Computed properties of Pt3Zn2Sb (P-3m1)

This crystal was built from Rh3Zn2Sb (P-3m1) by replacing Rh by Pt.

Our DFT code relaxed the cell in r2SCAN, with our DFT code's soft PAW datasets, plane waves to 500 eV, Gaussian smearing of 0.1 eV. A copy was also relaxed with the hybrid HSE06 (our DFT code).

Computing times, on virtual CPUs of a shared AMD EPYC server
Method | k-points | One run
r2SCAN (our DFT code) | 11×11×8 | 77 s on 1 CPU
r2SCAN+SOC (our DFT code) | 11×11×8 | 76 s on 2 CPUs
OFR2 (VASP) | 11×11×8 | not given
HSE06 (our DFT code) | 9×9×7 | 42 s on 8 CPUs
One run is the wall time to compute the 6-atom cell from scratch, at fixed geometry with those k-points, plus any analysis of its bands, orbitals and charges, which differs between methods.

A machine-learned potential finds that this structure, once disturbed, distorts and gains at least 48 meV per atom. The plasma energy is the unscreened one, from the bands' slopes on the Fermi surface, which was sampled on a fine grid of its own, and not on the k-mesh. It is not the plasmon's energy, which is shifted by transitions between bands. Among metals that have been measured, Drude fits to optical data mostly come within 10% of such values for simple and noble metals. They are up to about 40% lower for transition metals and their compounds, and lower still for strongly correlated ones. The mean over directions is a root mean square. Spin-orbit coupling can matter with Pt: in tests on metals with 5d elements, it lowered the plasma energy by 5% typically and 17% at most. The product ρλ of resistivity and mean free path follows from the Fermi surface alone, which was sampled on a fine grid of its own, and not on the k-mesh. It assumes one mean free path λ for all electrons, and gives neither ρ nor λ by itself. The smaller it is, the less resistivity a thin film's or wire's surfaces add. As a guide to real films it is rough: among metals that have been measured, fits to resistivity against thickness match it for some, and are larger for most, at times tenfold. The mean over directions is a harmonic one. Spin-orbit coupling can matter with Pt: in tests on W and Pt, it raised ρλ by 10 to 25%. HSE06 tends to make a metal's bands too wide and its moments too large, so a GGA is often nearer to measurement.

The crystal is trigonal (P-3m1). Its primitive cell in POSCAR format:
Pt3Zn2Sb
1.0
4.2327 0 0
-2.1164 3.6656 0
0 0 6.3274
Zn Pt Sb
2 3 1
Direct
0.3333 0.6667 0.8609
0.6667 0.3333 0.1391
0 0 0
0.3333 0.6667 0.2805
0.6667 0.3333 0.7195
0 0 0.5

Property | r2SCAN | HSE06
Formation energy (eV/atom) | −0.360 | −0.475
Volume per atom (Å³) | 16.36 | 16.00
Drude plasma energy (mean over directions), in eV | 5.79 | n/a
Resistivity times mean free path, ρλ (mean over directions), in 10⁻¹⁶ Ω m² | 13.1 | n/a

It has no band gap in r2SCAN. It has none in HSE06 either.

At 0 K, PBEsol in our DFT code finds no imaginary vibration at the zone centre, though the machine-learned potential SevenNet-l3i5 finds almost no stiffness against one strain.